Relaxed structures: Zr12MnCoTe4

Biaxial strain was applied to Zr12MnCoTe4 in the (0001) plane. Positive strain is tensile. The atoms and the rest of the lattice relaxed, so that the only stress is the imposed one.

Zr12MnCoTe4 (P-62m), +1% biaxial strain in the (0001) plane, relaxed in LDA (Quantum ESPRESSO):
{"group": "P-62m", "cell": {"a": 7.756, "c": 7.016}, "sites": [["Co", "1a", 0, 0, 0], ["Mn", "1b", 0, 0, 0.5], ["Te", "4h", "1/3", "2/3", 0.25], ["Zr", "3f", 0, 0.5947, 0], ["Zr", "3g", 0, 0.5996, 0.5], ["Zr", "6i", 0, 0.2398, 0.2508]]}

Zr12MnCoTe4 (P-62m), +2% biaxial strain in the (0001) plane, relaxed in LDA (Quantum ESPRESSO):
{"group": "P-62m", "cell": {"a": 7.833, "c": 6.96}, "sites": [["Co", "1a", 0, 0, 0], ["Mn", "1b", 0, 0, 0.5], ["Te", "4h", "1/3", "2/3", 0.2501], ["Zr", "3f", 0, 0.5953, 0], ["Zr", "3g", 0, 0.6008, 0.5], ["Zr", "6i", 0, 0.2397, 0.2508]]}

Zr12MnCoTe4 (P-62m), +3% biaxial strain in the (0001) plane, relaxed in LDA (Quantum ESPRESSO):
{"group": "P-62m", "cell": {"a": 7.91, "c": 6.911}, "sites": [["Co", "1a", 0, 0, 0], ["Mn", "1b", 0, 0, 0.5], ["Te", "4h", "1/3", "2/3", 0.2502], ["Zr", "3f", 0, 0.5958, 0], ["Zr", "3g", 0, 0.6019, 0.5], ["Zr", "6i", 0, 0.2394, 0.2507]]}

Zr12MnCoTe4 (P-62m), +3% biaxial strain in the (0001) plane, other dimensions held, relaxed in LDA (Quantum ESPRESSO):
{"group": "P-62m", "cell": {"a": 7.91, "c": 7.073}, "sites": [["Co", "1a", 0, 0, 0], ["Mn", "1b", 0, 0, 0.5], ["Te", "4h", "1/3", "2/3", 0.2501], ["Zr", "3f", 0, 0.5951, 0], ["Zr", "3g", 0, 0.601, 0.5], ["Zr", "6i", 0, 0.2379, 0.2508]]}
